Computed properties of CaLaPtSi (Pm)

This crystal was built from Ca2PtSi (P21/m) by replacing 50% of the Ca by La in an ordered pattern.

Method
The geometry is from PBEsol (420 eV cutoff) under symmetry constraints. Values from the hybrid HSE06, the machine-learned potential PET-OMAD-S and r2SCAN follow a separate relaxation.

Computing times, on virtual CPUs of a shared AMD EPYC server
Method | k-points | One run
PBEsol | 7×9×5 | 2.3 min on 1 CPU
r2SCAN | 7×9×5 | 1.8 min on 1 CPU
HSE06 | 6×7×4 | 1.7 min on 4 CPUs
PET-OMAD-S | n/a | under 1 s on 1 CPU
One run is the wall time to compute the 8-atom cell from scratch, at fixed geometry with those k-points, plus any analysis of its bands, orbitals and charges, which differs between methods.

HSE06 tends to make a metal's bands too wide and its moments too large, so a GGA is often nearer to measurement. The density of states is a broadened average over interpolated bands, and can be 20% or more from the value at the Fermi level itself.

Structure
The crystal is monoclinic (Pm). Its primitive cell in POSCAR format:
CaLaPtSi
1.0
5.5852 0 -0.0584
0 4.3013 0
-1.9319 0 8.095
Si Ca La Pt
2 2 2 2
Direct
0.6688 0.75 0.2785
0.34 0.25 0.7199
0.2152 0.75 0.4272
0.7126 0.75 0.9281
0.7919 0.25 0.5789
0.2666 0.25 0.0699
0.1691 0.75 0.7781
0.8357 0.25 0.2193

Properties
Property | Method and value
Formation energy (eV/atom) | PBEsol gives −0.835, HSE06 gives −0.918, PET-OMAD-S gives −0.908, r2SCAN gives −0.931
Volume per atom (Å³) | PBEsol gives 24.25, HSE06 gives 25.17, PET-OMAD-S gives 24.27, r2SCAN gives 25.07
Bulk modulus (GPa) | PBEsol gives 69, PET-OMAD-S gives 67, r2SCAN gives 68
Density of states within 0.4 eV of E_F (states/eV per atom) | PBEsol gives 0.72, HSE06 gives 0.54, r2SCAN gives 0.65
Shear modulus (GPa) | PBEsol gives 22, PET-OMAD-S gives 23, r2SCAN gives 23
Debye temperature from elasticity (K) | PBEsol gives 209, PET-OMAD-S gives 209, r2SCAN gives 213

It has no band gap in PBEsol. It has none in HSE06 either.

Stability
At 0 K, PBEsol finds no imaginary vibration at the zone centre.